Relaxed structures: In2Ga4TeS3Se2

Shear strain was applied to In2Ga4TeS3Se2 between [010] and [001]. The strain is the decrease of the right angle between them, in hundredths of a radian. Indices refer to the conventional cell of the ordered crystal (Cm). Only the atoms relaxed in the strained cells.

In2Ga4TeS3Se2 (Cm), relaxed in HSE06+D3 (VASP):
{"group": "Cm", "cell": {"a": 17.122, "b": 3.809, "c": 10.096, "beta": 105.79}, "sites": [["Ga", "2a", 0.0718, 0.5, 0.0805], ["Ga", "2a", 0.251, 0.5, 0.6978], ["Ga", "2a", 0.3578, 0.5, 0.5758], ["Ga", "2a", 0.4408, 0, 0.9058], ["In", "2a", 0.1299, 0, 0.4261], ["In", "2a", 0.2525, 0, 0.3025], ["S", "2a", 0.153, 0, 0.0639], ["S", "2a", 0.1651, 0, 0.6838], ["S", "2a", 0.3509, 0.5, 0.3409], ["Se", "2a", 0.0322, 0.5, 0.3042], ["Se", "2a", 0.4497, 0, 0.6653], ["Te", "2a", 0.3452, 0.5, 0.9535]]}

In2Ga4TeS3Se2 (Cm), +1.5% shear strain between [010] and [001], relaxed in HSE06+D3 (VASP):
12
Lattice="-3.8081 -0.0291 0.0006 1.8894 -2.1396 8.2681 0.0741 10.0822 -0.1909" pbc="T T T"
Se -1.873 2.916 0.471
Ga -1.885 0.487 1.173
In 0.027 3.738 2.066
S 0.023 -0.018 2.521
S 0.025 6.187 2.595
Ga -1.876 5.942 4.014
In 0.034 1.959 4.12
Te -1.872 8.115 5.524
S -1.868 1.907 5.743
Ga -1.872 4.248 5.808
Ga 0.039 7.234 7.117
Se 0.031 4.768 7.313

In2Ga4TeS3Se2 (Cm), +1.5% shear strain between [010] and [001], relaxed in rev-vdW-DF2 (VASP):
12
Lattice="-3.8434 -0.0288 0 1.9069 -1.947 8.115 0.0748 9.9509 0.0138" pbc="T T T"
Se -1.89 2.926 0.447
Ga -1.904 0.474 1.189
In 0.027 3.779 2.06
S 0.02 -0.044 2.556
S 0.029 6.257 2.607
In 0.03 1.991 4.121
Ga -1.89 5.998 4.052
Te -1.887 8.195 5.578
S -1.889 1.924 5.769
Ga -1.889 4.286 5.838
Ga 0.041 7.281 7.18
Se 0.032 4.785 7.376

In2Ga4TeS3Se2 (Cm), +1.5% shear strain between [010] and [001], relaxed in r2SCAN+D3(BJ) (VASP):
12
Lattice="-3.8092 -0.0288 0.0002 1.8899 -2.0225 8.132 0.0742 9.9602 -0.0766" pbc="T T T"
Se -1.872 2.894 0.452
Ga -1.887 0.471 1.172
In 0.028 3.741 2.045
S 0.021 -0.032 2.521
S 0.025 6.196 2.588
Ga -1.877 5.947 4.01
In 0.034 1.968 4.098
Te -1.875 8.117 5.526
S -1.868 1.917 5.727
Ga -1.869 4.255 5.786
Ga 0.036 7.222 7.113
Se 0.033 4.757 7.297

In2Ga4TeS3Se2 (Cm), +3% shear strain between [010] and [001], relaxed in HSE06+D3 (VASP):
12
Lattice="-3.8081 -0.0583 0.0011 1.8747 -2.125 8.2678 0.1483 10.0822 -0.1909" pbc="T T T"
Se -1.843 2.901 0.471
Ga -1.867 0.472 1.173
In 0.054 3.738 2.066
S 0.045 -0.019 2.521
S 0.05 6.187 2.596
Ga -1.847 5.927 4.015
In 0.067 1.958 4.12
Te -1.84 8.101 5.524
S -1.832 1.893 5.743
Ga -1.839 4.234 5.808
Ga 0.079 7.234 7.117
Se 0.063 4.768 7.313

In2Ga4TeS3Se2 (Cm), +3% shear strain between [010] and [001], relaxed in rev-vdW-DF2 (VASP):
12
Lattice="-3.8434 -0.0575 -0.0001 1.892 -1.9326 8.1151 0.1496 9.9509 0.0138" pbc="T T T"
Se -1.857 2.911 0.448
Ga -1.884 0.46 1.189
In 0.056 3.779 2.06
S 0.043 -0.045 2.555
S 0.053 6.257 2.607
In 0.063 1.99 4.121
Ga -1.863 5.985 4.051
Te -1.853 8.181 5.579
S -1.854 1.909 5.769
Ga -1.857 4.272 5.838
Ga 0.082 7.281 7.18
Se 0.062 4.785 7.375

In2Ga4TeS3Se2 (Cm), +3% shear strain between [010] and [001], relaxed in r2SCAN+D3(BJ) (VASP):
12
Lattice="-3.8092 -0.0576 0.0004 1.8752 -2.0082 8.1319 0.1483 9.9602 -0.0766" pbc="T T T"
Se -1.843 2.88 0.451
Ga -1.871 0.457 1.172
In 0.054 3.741 2.043
S 0.041 -0.032 2.52
S 0.052 6.196 2.589
Ga -1.847 5.931 4.012
In 0.064 1.969 4.097
Te -1.838 8.103 5.526
S -1.835 1.903 5.726
Ga -1.837 4.24 5.788
Ga 0.081 7.223 7.112
Se 0.065 4.758 7.298

In2Ga4TeS3Se2 (Cm), +4.5% shear strain between [010] and [001], relaxed in HSE06+D3 (VASP):
12
Lattice="-3.8081 -0.0874 0.0017 1.86 -2.1105 8.2675 0.2224 10.0822 -0.1909" pbc="T T T"
Se -1.813 2.886 0.472
Ga -1.847 0.457 1.173
In 0.08 3.737 2.067
S 0.069 -0.02 2.521
S 0.075 6.186 2.596
Ga -1.819 5.913 4.015
In 0.099 1.958 4.121
Te -1.808 8.087 5.524
S -1.797 1.878 5.743
Ga -1.807 4.22 5.809
Ga 0.119 7.235 7.116
Se 0.094 4.769 7.312

In2Ga4TeS3Se2 (Cm), +4.5% shear strain between [010] and [001], relaxed in rev-vdW-DF2 (VASP):
12
Lattice="-3.8434 -0.0863 -0.0001 1.8772 -1.9182 8.1151 0.2245 9.9509 0.0138" pbc="T T T"
Se -1.824 2.898 0.448
Ga -1.866 0.445 1.188
In 0.084 3.78 2.06
S 0.064 -0.045 2.554
S 0.079 6.257 2.608
In 0.094 1.99 4.121
Ga -1.834 5.97 4.052
Te -1.819 8.167 5.579
S -1.821 1.894 5.768
Ga -1.824 4.257 5.838
Ga 0.122 7.281 7.181
Se 0.094 4.785 7.376

In2Ga4TeS3Se2 (Cm), +4.5% shear strain between [010] and [001], relaxed in r2SCAN+D3(BJ) (VASP):
12
Lattice="-3.8092 -0.0863 0.0007 1.8605 -1.9938 8.1318 0.2225 9.9602 -0.0766" pbc="T T T"
Se -1.813 2.865 0.452
Ga -1.854 0.442 1.171
In 0.079 3.74 2.045
S 0.062 -0.033 2.52
S 0.078 6.196 2.588
Ga -1.817 5.92 4.011
In 0.097 1.967 4.098
Te -1.803 8.09 5.528
S -1.801 1.888 5.726
Ga -1.805 4.227 5.786
Ga 0.124 7.223 7.113
Se 0.096 4.758 7.297
